Relaxed structures: TiAu2

In TiAu2, one Au atom in 18 was replaced by Ge, As or Mo. All runs used one cell of 27 atoms, in which the atoms and the lattice relaxed.

Ge substituting for Au in TiAu2 (I4/mmm), 1 in 18, spin-polarized, relaxed in r2SCAN:
{"group": "I4mm", "cell": {"a": 10.25, "c": 8.689}, "sites": [["Au", "2a", 0, 0, 0.9842], ["Au", "8c", 0.1704, 0.1704, 0.8245], ["Au", "8c", 0.1724, 0.1724, 0.5038], ["Au", "8d", 0, 0.3314, 0.0036], ["Au", "8d", 0, 0.3377, 0.3301], ["Ge", "2a", 0, 0, 0.3642], ["Ti", "2a", 0, 0, 0.6657], ["Ti", "8c", 0.1524, 0.1524, 0.169], ["Ti", "8d", 0, 0.3317, 0.6654]]}

Ge substituting for Au in TiAu2 (I4/mmm), 1 in 18, spin-polarized, relaxed in PBEsol:
{"group": "I4mm", "cell": {"a": 10.197, "c": 8.547}, "sites": [["Au", "2a", 0, 0, 0.9856], ["Au", "8c", 0.1661, 0.1661, 0.5022], ["Au", "8c", 0.1704, 0.1704, 0.8289], ["Au", "8d", 0, 0.3315, 0.0053], ["Au", "8d", 0, 0.3381, 0.3335], ["Ge", "2a", 0, 0, 0.3219], ["Ti", "2a", 0, 0, 0.6695], ["Ti", "8c", 0.1582, 0.1582, 0.1681], ["Ti", "8d", 0, 0.332, 0.6677]]}

As substituting for Au in TiAu2 (I4/mmm), 1 in 18, spin-polarized, relaxed in r2SCAN:
{"group": "I4mm", "cell": {"a": 10.287, "c": 8.647}, "sites": [["As", "2a", 0, 0, 0.3477], ["Au", "2a", 0, 0, 0.9843], ["Au", "8c", 0.1658, 0.1658, 0.8214], ["Au", "8c", 0.1807, 0.1807, 0.5047], ["Au", "8d", 0, 0.3277, 0.0071], ["Au", "8d", 0, 0.3428, 0.3328], ["Ti", "2a", 0, 0, 0.644], ["Ti", "8c", 0.1499, 0.1499, 0.1768], ["Ti", "8d", 0, 0.3299, 0.6633]]}

As substituting for Au in TiAu2 (I4/mmm), 1 in 18, spin-polarized, relaxed in PBEsol:
{"group": "I4mm", "cell": {"a": 10.213, "c": 8.543}, "sites": [["As", "2a", 0, 0, 0.3402], ["Au", "2a", 0, 0, 0.9854], ["Au", "8c", 0.1648, 0.1648, 0.8223], ["Au", "8c", 0.1787, 0.1787, 0.5039], ["Au", "8d", 0, 0.3266, 0.0068], ["Au", "8d", 0, 0.3416, 0.3345], ["Ti", "2a", 0, 0, 0.6416], ["Ti", "8c", 0.1518, 0.1518, 0.1762], ["Ti", "8d", 0, 0.3316, 0.6643]]}

Mo substituting for Au in TiAu2 (I4/mmm), 1 in 18, spin-polarized, relaxed in r2SCAN:
{"group": "I4mm", "cell": {"a": 10.263, "c": 8.621}, "sites": [["Au", "2a", 0, 0, 0.9903], ["Au", "8c", 0.1675, 0.1675, 0.5043], ["Au", "8c", 0.1699, 0.1699, 0.8284], ["Au", "8d", 0, 0.3328, 0.0038], ["Au", "8d", 0, 0.3331, 0.3308], ["Mo", "2a", 0, 0, 0.3254], ["Ti", "2a", 0, 0, 0.6651], ["Ti", "8c", 0.1565, 0.1565, 0.1702], ["Ti", "8d", 0, 0.3311, 0.6673]]}

Mo substituting for Au in TiAu2 (I4/mmm), 1 in 18, spin-polarized, relaxed in PBEsol:
{"group": "I4mm", "cell": {"a": 10.195, "c": 8.536}, "sites": [["Au", "2a", 0, 0, 0.9879], ["Au", "8c", 0.1657, 0.1657, 0.5046], ["Au", "8c", 0.169, 0.169, 0.8283], ["Au", "8d", 0, 0.332, 0.0038], ["Au", "8d", 0, 0.3345, 0.3322], ["Mo", "2a", 0, 0, 0.3178], ["Ti", "2a", 0, 0, 0.6647], ["Ti", "8c", 0.1566, 0.1566, 0.1715], ["Ti", "8d", 0, 0.3325, 0.6671]]}
